Computed properties of TaNbZn (P4/nmm)

TaNbZn was modelled from TaNbPd (P4/nmm) by replacing Pd by Zn.

Method
We optimised the atoms and lattice with plane-wave r2SCAN, keeping the symmetry. For comparison we relaxed it with the hybrid HSE06.

Computing times, on virtual CPUs of a shared AMD EPYC server
Method | k-points | One run
r2SCAN | 12×12×4 | 60 s on 1 CPU
r2SCAN+SOC | 12×12×4 | 93 s on 1 CPU
HSE06 | 10×10×3 | 44 s on 4 CPUs
HSE12 | 10×10×3 | 52 s on 4 CPUs
PBEsol+DMFT (w2dynamics) | 12×12×4 | not given
One run is the wall time to compute the 6-atom cell from scratch, at fixed geometry with those k-points, plus any analysis of its bands, orbitals and charges, which differs between methods. DMFT's k-points and times are for primitive cells, which can have fewer atoms, and one run covers its bands and all the iterations of its loop.

The plasma energy is the unscreened one, from the bands' slopes on the Fermi surface, which was sampled on a fine grid of its own, and not on the k-mesh. It is not the plasmon's energy, which is shifted by transitions between bands. Among metals that have been measured, Drude fits to optical data mostly come within 10% of such values for simple and noble metals. They are up to about 40% lower for transition metals and their compounds, and lower still for strongly correlated ones. The mean over directions is a root mean square, and can be far from the value in any one direction: here the values in the basal plane and along c differ by a factor of up to 1.5. Spin-orbit coupling can matter with Ta: in tests on metals with 5d elements, it lowered the plasma energy by 5% typically and 17% at most. The product ρλ of resistivity and mean free path follows from the Fermi surface alone, which was sampled on a fine grid of its own, and not on the k-mesh. It assumes one mean free path λ for all electrons, and gives neither ρ nor λ by itself. The smaller it is, the less resistivity a thin film's or wire's surfaces add. As a guide to real films it is rough: among metals that have been measured, fits to resistivity against thickness match it for some, and are larger for most, at times tenfold. The mean over directions is a harmonic one, and can be far from the value in any one direction: here the values in the basal plane and along c differ by a factor of up to 2.0. Spin-orbit coupling can matter with Ta: in tests on W and Pt, it raised ρλ by 10 to 25%. HSE06 tends to make a metal's bands too wide and its moments too large, so a GGA is often nearer to measurement.

Properties
Property | r2SCAN | HSE06
Formation energy (eV/atom) | 0.126 | 0.128
Volume per atom (Å³) | 16.97 | 17.18
Drude plasma energy (mean over directions), in eV | 4.45 | n/a
Resistivity times mean free path, ρλ (mean over directions), in 10⁻¹⁶ Ω m² | 10.3 | n/a

It has no band gap in r2SCAN, and the states at the Fermi level are mainly Ta d and Nb d. It has none in HSE06 or HSE12 either. Dynamical mean-field theory (PBEsol+DMFT in w2dynamics; U = 3 eV and J = 0.48 eV on Nb d) describes the paramagnet at 600 K. Such results depend on U and J. The paramagnet is a Fermi liquid. It has a mass enhancement of 1.0 and no large unscreened d moment.

Stability
At 0 K, PBEsol in a DFT program finds it unstable against strain. In r2SCAN it is unstable against its elements.

Structure
The crystal is tetragonal, P4/nmm (No. 129, origin choice 1), with a = 3.378 Å, c = 8.923 Å. Its sites are Nb 2c (0, 1/2, 0.408); Zn 2c (0, 1/2, 0.076); Ta 2c (1/2, 0, 0.244).